Relaxed structures: CdZn4S4Se

Films of CdZn4S4Se with (11-20) faces were cut to different thicknesses. Each has the bulk's composition, and bare surfaces. Indices refer to the conventional cell of the ordered crystal (R3m). The in-plane lattice was held at the bulk's, and all atoms relaxed.

CdZn4S4Se (R3m), relaxed in PBEsol (Quantum ESPRESSO):
{"group": "R3m", "cell": {"a": 3.882, "c": 47.914}, "sites": [["Cd", "3a", 0, 0, 0], ["S", "3a", 0, 0, 0.1484], ["S", "3a", 0, 0, 0.3551], ["S", "3a", 0, 0, 0.7516], ["S", "3a", 0, 0, 0.9476], ["Se", "3a", 0, 0, 0.5484], ["Zn", "3a", 0, 0, 0.1966], ["Zn", "3a", 0, 0, 0.4033], ["Zn", "3a", 0, 0, 0.5992], ["Zn", "3a", 0, 0, 0.8]]}

The (11-20) surface of CdZn4S4Se (R3m), 3.9 Å film, relaxed in PBEsol (Quantum ESPRESSO):
20
Lattice="16.1311 0.0009 0 -0.9347 6.6589 0 0 0 14.9434" pbc="T T F"
Se 10.525 0.127 6.221
S 0.328 5.618 6.176
S 3.957 1.594 6.446
S 13.343 2.772 6.412
S 6.766 4.138 6.434
Cd 15.58 3.531 7.134
Zn 2.303 6.207 7.098
Zn 12.623 0.757 7.163
Zn 6.013 2.148 7.197
Zn 8.812 4.744 7.183
Zn 5.546 5.477 7.747
Cd 16.047 0.201 7.809
Zn 9.279 1.415 7.76
Zn 2.77 2.878 7.845
Zn 12.155 4.086 7.781
S 7.233 0.808 8.509
S 3.49 4.923 8.497
S 12.875 6.102 8.532
Se 10.057 3.456 8.722
S 0.795 2.288 8.767

The (11-20) surface of CdZn4S4Se (R3m), 5.8 Å film, relaxed in PBEsol (Quantum ESPRESSO):
30
Lattice="16.1311 0.0009 0 -0.9347 6.6589 0 0 0 16.8868" pbc="T T F"
S 0.232 5.746 6.21
Se 10.389 0.307 6.282
S 13.208 2.896 6.431
S 3.897 1.656 6.452
S 6.598 4.283 6.451
Cd 15.564 3.496 6.725
Zn 12.621 0.774 6.939
Zn 8.745 4.791 6.878
Zn 2.321 6.198 6.907
Zn 6.026 2.165 6.957
S 7.198 0.859 8.443
Zn 9.535 1.112 8.443
S 0.774 2.294 8.443
Zn 3.083 2.568 8.443
Se 10.027 3.511 8.443
Zn 12.472 3.814 8.443
S 3.451 4.913 8.443
Zn 5.784 5.203 8.443
S 12.871 6.153 8.443
Cd -0.717 6.51 8.443
Zn 12.621 0.774 9.948
Zn 6.026 2.165 9.93
Zn 8.745 4.791 10.009
Zn 2.321 6.198 9.98
Cd 15.564 3.496 10.162
S 3.897 1.656 10.435
S 6.598 4.283 10.436
S 13.208 2.896 10.456
Se 10.389 0.307 10.604
S 0.232 5.746 10.676

The (11-20) surface of CdZn4S4Se (R3m), 7.8 Å film, relaxed in PBEsol (Quantum ESPRESSO):
40
Lattice="16.1311 0.0009 0 -0.9347 6.6589 0 0 0 18.8301" pbc="T T F"
S 0.288 5.713 6.095
Se 10.381 0.303 6.212
S 13.201 2.906 6.437
S 3.88 1.66 6.469
S 6.611 4.275 6.456
Cd 15.539 3.547 6.819
Zn 12.553 0.819 7.033
Zn 8.731 4.835 6.969
Zn 2.302 6.212 6.983
Zn 5.978 2.199 7.072
Cd -0.809 6.588 8.164
Zn 9.451 1.183 8.266
Zn 3.014 2.629 8.364
Zn 12.424 3.887 8.358
Zn 5.755 5.252 8.352
S 7.148 0.893 8.516
S 0.719 2.329 8.519
Se 9.996 3.548 8.517
S 3.44 4.945 8.498
S 12.829 6.205 8.484
Se 10.463 0.218 10.313
S 3.907 1.616 10.332
S 13.296 2.875 10.346
S 6.681 4.223 10.314
S 0.251 5.658 10.311
Zn 12.891 0.557 10.473
Zn 6.223 1.923 10.478
Zn 2.547 5.959 10.467
Zn 8.984 4.513 10.564
Cd -0.341 3.259 10.667
Zn 2.77 2.882 11.847
Zn 12.085 4.148 11.798
Zn 5.511 5.528 11.758
Zn 9.198 1.505 11.861
Cd 16.007 0.218 12.011
S 7.078 0.945 12.374
S 3.413 4.99 12.361
S 12.734 6.236 12.394
Se 9.914 3.632 12.619
S 0.755 2.384 12.735
